Relaxed structures: Ga7P3As2Sb2

One point defect at a time was put into Ga7P3As2Sb2: P vacancy (site 3 of 3); Ga vacancy (next to 4 Sb); F interstitial. The perfect cell has 42 atoms. Its lattice was held, and the atoms relaxed.

Ga7P3As2Sb2 (Cm), relaxed in PBEsol:
{"group": "Cm", "cell": {"a": 6.981, "b": 4.026, "c": 23.167, "beta": 95.71}, "sites": [["As", "2a", 0.0341, 0, 0.1022], ["As", "2a", 0.3204, 0, 0.9613], ["Ga", "2a", 0.0742, 0.5, 0.7226], ["Ga", "2a", 0.1436, 0, 0.4308], ["Ga", "2a", 0.2124, 0.5, 0.1371], ["Ga", "2a", 0.2849, 0, 0.8548], ["Ga", "2a", 0.3636, 0.5, 0.5907], ["Ga", "2a", 0.4231, 0, 0.2694], ["Ga", "2a", 0.4986, 0.5, 0.9958], ["P", "2a", 0.1082, 0.5, 0.8249], ["P", "2a", 0.2465, 0.5, 0.2397], ["P", "2a", 0.3973, 0.5, 0.6919], ["Sb", "2a", 0.1813, 0, 0.5439], ["Sb", "2a", 0.4615, 0, 0.3847]]}

A neutral P vacancy (site 3 of 3) in Ga7P3As2Sb2 (Cm), 42-atom cell, relaxed in PBEsol:
41
Lattice="6.0462 -3.4904 0.0036 -0.0032 6.9752 -0.0018 -2.0052 1.1576 23.0509" pbc="T T T"
Ga 0 0.001 0.184
Ga 4.039 0.003 0.189
Ga 2.014 3.48 0.185
As 4.009 -2.313 1.013
As 2.018 1.13 1.016
As 0.029 4.666 1.019
Ga 3.983 -2.298 3.501
Ga 2.014 1.089 3.506
Ga 0.07 4.694 3.511
P 0.002 2.328 4.054
P 4.03 2.32 4.056
Ga 2.007 5.809 5.876
Ga -0.003 2.323 6.392
Ga 4.027 2.322 6.394
P 3.981 -0.031 7
P 2.012 3.538 7
P 0.041 6.947 7.002
Ga 3.982 -0.031 9.34
Ga 2.013 3.54 9.34
Ga 0.044 6.946 9.342
Sb -0.034 4.628 10.448
Sb 4.059 4.629 10.449
Sb 2.017 1.197 10.45
Ga 4.044 -2.335 13.077
Ga 2.02 1.169 13.077
Ga -0.006 4.641 13.075
Sb 2.018 5.808 14.136
Sb 0.004 2.319 14.164
Sb 4.036 2.321 14.166
Ga 2.022 -1.167 16.825
Ga 0.007 2.319 16.839
Ga 4.038 2.32 16.841
P 4.037 -0.008 17.546
P 2.022 3.484 17.544
P 0.01 -0.006 17.557
Ga 0.012 -0.006 19.949
Ga 4.038 -0.008 19.93
Ga 2.024 3.483 19.929
As 4.035 -2.329 20.761
As 2.034 1.162 20.761
As 0.008 4.635 20.758

A neutral P vacancy (site 3 of 3) in Ga7P3As2Sb2 (Cm), 42-atom cell, relaxed in r2SCAN:
41
Lattice="6.0606 -3.4991 0.0053 -0.0043 6.9907 -0.0026 -2.0052 1.1577 23.1184" pbc="T T T"
Ga -0.003 0.002 0.177
Ga 4.048 0.002 0.181
Ga 2.018 3.489 0.177
As 4.018 -2.318 1.008
As 2.021 1.135 1.004
As 0.026 4.676 1.008
Ga 4.018 -2.318 3.498
Ga 2.019 1.133 3.493
Ga 0.038 4.685 3.501
P 0.002 2.333 4.076
P 4.04 2.325 4.079
Ga 2.016 5.816 5.93
Ga 0 2.326 6.418
Ga 4.039 2.323 6.421
P 4.003 -0.03 7.045
P 2.02 3.533 7.045
P 0.036 6.964 7.042
Ga 4.003 -0.027 9.39
Ga 2.019 3.535 9.389
Ga 0.035 6.966 9.387
Sb 2.026 1.186 10.485
Sb -0.02 4.64 10.482
Sb 4.066 4.639 10.484
Ga 2.025 1.168 13.119
Ga -0.004 4.652 13.116
Ga 4.048 4.65 13.117
Sb 0.006 2.324 14.193
Sb 4.046 2.323 14.195
Sb 2.024 5.819 14.172
Ga 2.031 -1.172 16.861
Ga 0.01 2.322 16.869
Ga 4.051 2.322 16.872
P 0.014 -0.007 17.608
P 4.05 -0.01 17.602
P 2.03 3.489 17.599
Ga 0.016 -0.008 20.003
Ga 4.052 -0.011 19.99
Ga 2.032 3.488 19.988
As 4.05 -2.337 20.819
As 2.041 1.161 20.817
As 0.012 4.645 20.814

A neutral Ga vacancy (next to 4 Sb) in Ga7P3As2Sb2 (Cm), 42-atom cell, spin-polarized, relaxed in PBEsol:
41
Lattice="6.0462 -3.4904 0.0036 -0.0032 6.9752 -0.0018 -2.0052 1.1576 23.0509" pbc="T T T"
Ga -0.002 0.002 0.049
Ga 4.03 -0.001 0.069
Ga 2.013 3.487 0.067
As 4.033 -2.328 0.882
As 2.012 1.16 0.876
As -0.002 4.654 0.874
Ga 4.035 -2.329 3.343
Ga 2.015 1.159 3.335
Ga 0 4.651 3.333
P 2.016 -1.164 4.062
P 0.006 2.325 4.061
P 4.031 2.317 4.063
Ga 0.002 2.322 6.432
Ga 4.032 2.322 6.435
Ga 2.016 5.809 6.432
P -0.003 0.001 7.164
P 4.033 -0.014 7.16
P 2.024 3.489 7.161
Ga 4.035 -0.152 9.509
Ga 2.145 3.556 9.511
Ga -0.125 7.045 9.514
Sb 2.024 1.158 10.543
Sb 0.003 4.642 10.541
Sb 4.036 -2.33 10.948
Ga 2.037 1.162 13.196
Ga -0.004 4.631 13.194
Sb -0.323 2.1 14.079
Sb 4.053 2.728 14.081
Sb 2.337 5.613 14.077
Ga 2.028 -1.17 16.731
Ga -0.009 2.313 16.732
Ga 4.035 2.341 16.736
P 0.015 -0.007 17.484
P 4.034 0.009 17.473
P 2.007 3.48 17.475
Ga 0.016 -0.008 19.845
Ga 4.036 0.008 19.838
Ga 2.009 3.478 19.839
As 4.036 -2.329 20.642
As 2.023 1.158 20.669
As 0.005 4.646 20.667

A neutral Ga vacancy (next to 4 Sb) in Ga7P3As2Sb2 (Cm), 42-atom cell, spin-polarized, relaxed in r2SCAN:
41
Lattice="6.0606 -3.4991 0.0053 -0.0043 6.9907 -0.0026 -2.0052 1.1577 23.1184" pbc="T T T"
Ga -0.001 0.001 0.059
Ga 4.039 -0.002 0.075
Ga 2.017 3.494 0.073
As 4.042 -2.334 0.884
As 2.017 1.163 0.879
As -0.002 4.663 0.877
Ga 4.044 -2.335 3.343
Ga 2.02 1.161 3.337
Ga 0 4.661 3.335
P 2.022 -1.168 4.066
P 0.004 2.33 4.064
P 4.04 2.323 4.066
Ga 2.026 -1.17 6.437
Ga 0.001 2.327 6.435
Ga 4.041 2.327 6.438
P 0.001 -0.001 7.169
P 4.043 -0.01 7.168
P 2.025 3.494 7.167
Ga 4.045 -0.135 9.517
Ga 2.135 3.554 9.516
Ga -0.108 7.05 9.518
Sb 2.029 1.16 10.559
Sb 0.003 4.653 10.556
Sb 4.047 -2.337 10.892
Ga 2.039 1.163 13.214
Ga 0.001 4.644 13.212
Sb 2.319 5.643 14.149
Sb -0.296 2.126 14.15
Sb 4.062 2.693 14.153
Ga 2.037 -1.176 16.81
Ga -0.001 2.317 16.809
Ga 4.049 2.337 16.813
P 0.018 -0.01 17.56
P 4.049 0.002 17.553
P 2.019 3.485 17.553
Ga 0.02 -0.011 19.923
Ga 4.051 0.001 19.92
Ga 2.021 3.483 19.919
As 4.052 -2.338 20.723
As 2.032 1.157 20.743
As 0.01 4.653 20.74

A neutral F interstitial in Ga7P3As2Sb2 (Cm), 42-atom cell, relaxed in PBEsol:
43
Lattice="6.046 -3.4907 0.0036 -0.0034 6.9755 -0.0018 -2.0052 1.1577 23.0509" pbc="T T T"
Ga 0 0 0.054
Ga 4.03 -0.002 0.091
Ga 2.013 3.487 0.089
As 4.036 -2.33 0.879
As 2.01 1.159 0.875
As -0.002 4.655 0.873
Ga 4.035 -2.33 3.31
Ga 2.013 1.159 3.305
Ga -0.001 4.653 3.303
P 2.018 -1.165 4.017
P 0.002 2.327 4.016
P 4.029 2.32 4.017
Ga 2.017 -1.164 6.361
Ga 0.001 2.326 6.36
Ga 4.029 2.321 6.361
P -0.002 0.001 7.072
P 4.031 -0.006 7.077
P 2.017 3.488 7.075
Ga -0.017 0.01 9.398
Ga 4.035 -0.03 9.403
Ga 2.04 3.496 9.401
Sb 4.035 -2.33 10.55
Sb 2.017 1.159 10.467
Sb 0.002 4.649 10.465
Ga 2.021 1.157 13.079
Ga 0.006 4.646 13.078
Ga 4.039 -2.332 13.205
Sb 1.983 -1.145 14.196
Sb 0.044 2.345 14.194
Sb 4.034 2.275 14.196
F 4.039 -2.332 16.053
Ga 2.18 -1.259 16.881
Ga -0.15 2.231 16.879
Ga 4.036 2.5 16.881
P 0.107 -0.062 17.562
P 4.038 0.108 17.564
P 1.922 3.425 17.563
Ga 0.025 -0.014 19.898
Ga 4.038 0.011 19.901
Ga 2.006 3.472 19.899
As 4.04 -2.332 20.674
As 2.023 1.156 20.72
As 0.007 4.645 20.718

A neutral F interstitial in Ga7P3As2Sb2 (Cm), 42-atom cell, relaxed in r2SCAN:
43
Lattice="6.0606 -3.4991 0.0053 -0.0043 6.9907 -0.0026 -2.0052 1.1577 23.1184" pbc="T T T"
Ga 0 0 0.054
Ga 4.039 -0.003 0.091
Ga 2.018 3.494 0.088
As 4.045 -2.336 0.882
As 2.015 1.161 0.878
As -0.002 4.665 0.875
Ga 4.045 -2.336 3.314
Ga 2.018 1.161 3.31
Ga -0.001 4.663 3.307
P 2.023 -1.168 4.031
P 0.002 2.331 4.029
P 4.038 2.324 4.031
Ga 2.023 -1.168 6.378
Ga 0.001 2.33 6.375
Ga 4.039 2.325 6.378
P 0 0 7.1
P 4.041 -0.007 7.105
P 2.022 3.494 7.102
Ga -0.011 0.006 9.429
Ga 4.045 -0.026 9.434
Ga 2.041 3.5 9.431
Sb 2.023 1.16 10.5
Sb 0.002 4.658 10.497
Sb 4.046 -2.336 10.566
Ga 2.03 1.157 13.123
Ga 0.009 4.654 13.12
Ga 4.052 -2.34 13.227
Sb 1.997 -1.153 14.228
Sb 0.041 2.345 14.225
Sb 4.046 2.283 14.227
F 4.054 -2.34 16.117
Ga 2.195 -1.268 16.928
Ga -0.155 2.229 16.924
Ga 4.048 2.511 16.927
P 0.11 -0.064 17.622
P 4.05 0.105 17.625
P 1.93 3.43 17.622
Ga 0.03 -0.017 19.961
Ga 4.052 0.009 19.964
Ga 2.014 3.477 19.961
As 4.054 -2.341 20.741
As 2.032 1.156 20.786
As 0.011 4.653 20.783
